Relaxed structures: HfTi3Cu2

One point defect at a time was put into HfTi3Cu2: Ti vacancy (12-fold site); Cu vacancy (13-fold site); Hf-on-Cu antisite (13-fold site). The perfect cell has 24 atoms. Its lattice was held, and the atoms relaxed.

HfTi3Cu2 (P4mm), relaxed in r2SCAN+rVV10+SOC:
{"group": "P4mm", "cell": {"a": 2.993, "c": 10.619}, "sites": [["Cu", "1a", 0, 0, 0.3447], ["Cu", "1b", 0.5, 0.5, 0.8189], ["Hf", "1a", 0, 0, 0.9976], ["Ti", "1a", 0, 0, 0.6703], ["Ti", "1b", 0.5, 0.5, 0.1885], ["Ti", "1b", 0.5, 0.5, 0.4992]]}

A neutral Ti vacancy (12-fold site) in HfTi3Cu2 (P4mm), 24-atom cell, relaxed in r2SCAN:
{"group": "I4mm", "cell": {"a": 6.003, "c": 21.338}, "sites": [["Cu", "2a", 0, 0, 0.3236], ["Cu", "2a", 0, 0, 0.8284], ["Cu", "4b", 0, 0.5, 0.3252], ["Cu", "8c", 0.2173, 0.2173, 0.0974], ["Hf", "2a", 0, 0, 0.5055], ["Hf", "2a", 0, 0, 0.9981], ["Hf", "4b", 0, 0.5, 0.0033], ["Ti", "2a", 0, 0, 0.6592], ["Ti", "4b", 0, 0.5, 0.1621], ["Ti", "8c", 0.2459, 0.2459, 0.4061], ["Ti", "8c", 0.2475, 0.2475, 0.7465]]}

A neutral Ti vacancy (12-fold site) in HfTi3Cu2 (P4mm), 24-atom cell, relaxed in PBEsol:
{"group": "I4mm", "cell": {"a": 5.964, "c": 21.1}, "sites": [["Cu", "2a", 0, 0, 0.3235], ["Cu", "2a", 0, 0, 0.8278], ["Cu", "4b", 0, 0.5, 0.3251], ["Cu", "8c", 0.2172, 0.2172, 0.0976], ["Hf", "2a", 0, 0, 0.506], ["Hf", "2a", 0, 0, 0.9979], ["Hf", "4b", 0, 0.5, 0.0034], ["Ti", "2a", 0, 0, 0.6591], ["Ti", "4b", 0, 0.5, 0.1626], ["Ti", "8c", 0.2458, 0.2458, 0.406], ["Ti", "8c", 0.2482, 0.2482, 0.7463]]}

A neutral Ti vacancy (12-fold site) in HfTi3Cu2 (P4mm), 24-atom cell, relaxed in r2SCAN+rVV10+SOC:
{"group": "I4mm", "cell": {"a": 5.985, "c": 21.238}, "sites": [["Cu", "2a", 0, 0, 0.3237], ["Cu", "2a", 0, 0, 0.8284], ["Cu", "4b", 0, 0.5, 0.3253], ["Cu", "8c", 0.217, 0.217, 0.0972], ["Hf", "2a", 0, 0, 0.506], ["Hf", "2a", 0, 0, 0.9981], ["Hf", "4b", 0, 0.5, 0.0036], ["Ti", "2a", 0, 0, 0.6589], ["Ti", "4b", 0, 0.5, 0.1619], ["Ti", "8c", 0.2458, 0.2458, 0.4062], ["Ti", "8c", 0.2478, 0.2478, 0.7465]]}

A neutral Cu vacancy (13-fold site) in HfTi3Cu2 (P4mm), 24-atom cell, relaxed in r2SCAN:
{"group": "I4mm", "cell": {"a": 6.003, "c": 21.338}, "sites": [["Cu", "2a", 0, 0, 0.8438], ["Cu", "4b", 0, 0.5, 0.3408], ["Cu", "8c", 0.2436, 0.2436, 0.0774], ["Hf", "8c", 0.2497, 0.2497, 0.2526], ["Ti", "2a", 0, 0, 0.1583], ["Ti", "2a", 0, 0, 0.5027], ["Ti", "2a", 0, 0, 0.6562], ["Ti", "2a", 0, 0, 0.9959], ["Ti", "4b", 0, 0.5, 0.1565], ["Ti", "4b", 0, 0.5, 0.4989], ["Ti", "8c", 0.2421, 0.2421, 0.4128]]}

A neutral Cu vacancy (13-fold site) in HfTi3Cu2 (P4mm), 24-atom cell, relaxed in PBEsol:
{"group": "I4mm", "cell": {"a": 5.964, "c": 21.1}, "sites": [["Cu", "2a", 0, 0, 0.8443], ["Cu", "4b", 0, 0.5, 0.3409], ["Cu", "8c", 0.2422, 0.2422, 0.0772], ["Hf", "8c", 0.2495, 0.2495, 0.2528], ["Ti", "2a", 0, 0, 0.1584], ["Ti", "2a", 0, 0, 0.5032], ["Ti", "2a", 0, 0, 0.656], ["Ti", "2a", 0, 0, 0.9952], ["Ti", "4b", 0, 0.5, 0.1565], ["Ti", "4b", 0, 0.5, 0.4988], ["Ti", "8c", 0.2408, 0.2408, 0.4128]]}

A neutral Cu vacancy (13-fold site) in HfTi3Cu2 (P4mm), 24-atom cell, relaxed in r2SCAN+rVV10+SOC:
{"group": "I4mm", "cell": {"a": 5.985, "c": 21.238}, "sites": [["Cu", "2a", 0, 0, 0.8435], ["Cu", "4b", 0, 0.5, 0.3405], ["Cu", "8c", 0.2435, 0.2435, 0.0774], ["Hf", "8c", 0.2495, 0.2495, 0.2529], ["Ti", "2a", 0, 0, 0.1584], ["Ti", "2a", 0, 0, 0.5028], ["Ti", "2a", 0, 0, 0.6564], ["Ti", "2a", 0, 0, 0.9959], ["Ti", "4b", 0, 0.5, 0.1566], ["Ti", "4b", 0, 0.5, 0.499], ["Ti", "8c", 0.2418, 0.2418, 0.4125]]}

A neutral Hf-on-Cu antisite (13-fold site) in HfTi3Cu2 (P4mm), 24-atom cell, relaxed in r2SCAN:
{"group": "I4mm", "cell": {"a": 6.003, "c": 21.338}, "sites": [["Cu", "2a", 0, 0, 0.8333], ["Cu", "4b", 0, 0.5, 0.3408], ["Cu", "8c", 0.2376, 0.2376, 0.5762], ["Hf", "2a", 0, 0, 0.3508], ["Hf", "8c", 0.2498, 0.2498, 0.2485], ["Ti", "2a", 0, 0, 0.0081], ["Ti", "2a", 0, 0, 0.1543], ["Ti", "2a", 0, 0, 0.4946], ["Ti", "2a", 0, 0, 0.6544], ["Ti", "4b", 0, 0.5, 0.0028], ["Ti", "4b", 0, 0.5, 0.1535], ["Ti", "8c", 0.2341, 0.2341, 0.9183]]}

A neutral Hf-on-Cu antisite (13-fold site) in HfTi3Cu2 (P4mm), 24-atom cell, relaxed in PBEsol:
{"group": "I4mm", "cell": {"a": 5.964, "c": 21.1}, "sites": [["Cu", "2a", 0, 0, 0.8348], ["Cu", "4b", 0, 0.5, 0.3408], ["Cu", "8c", 0.239, 0.239, 0.5766], ["Hf", "2a", 0, 0, 0.349], ["Hf", "8c", 0.2496, 0.2496, 0.7484], ["Ti", "2a", 0, 0, 0.0072], ["Ti", "2a", 0, 0, 0.1542], ["Ti", "2a", 0, 0, 0.4952], ["Ti", "2a", 0, 0, 0.6543], ["Ti", "4b", 0, 0.5, 0.0025], ["Ti", "4b", 0, 0.5, 0.1535], ["Ti", "8c", 0.2364, 0.2364, 0.9184]]}

A neutral Hf-on-Cu antisite (13-fold site) in HfTi3Cu2 (P4mm), 24-atom cell, relaxed in r2SCAN+rVV10+SOC:
{"group": "I4mm", "cell": {"a": 5.985, "c": 21.238}, "sites": [["Cu", "2a", 0, 0, 0.8328], ["Cu", "4b", 0, 0.5, 0.3405], ["Cu", "8c", 0.2374, 0.2374, 0.5764], ["Hf", "2a", 0, 0, 0.3509], ["Hf", "8c", 0.2497, 0.2497, 0.2487], ["Ti", "2a", 0, 0, 0.0082], ["Ti", "2a", 0, 0, 0.1543], ["Ti", "2a", 0, 0, 0.4946], ["Ti", "2a", 0, 0, 0.6547], ["Ti", "4b", 0, 0.5, 0.0027], ["Ti", "4b", 0, 0.5, 0.1536], ["Ti", "8c", 0.2338, 0.2338, 0.918]]}
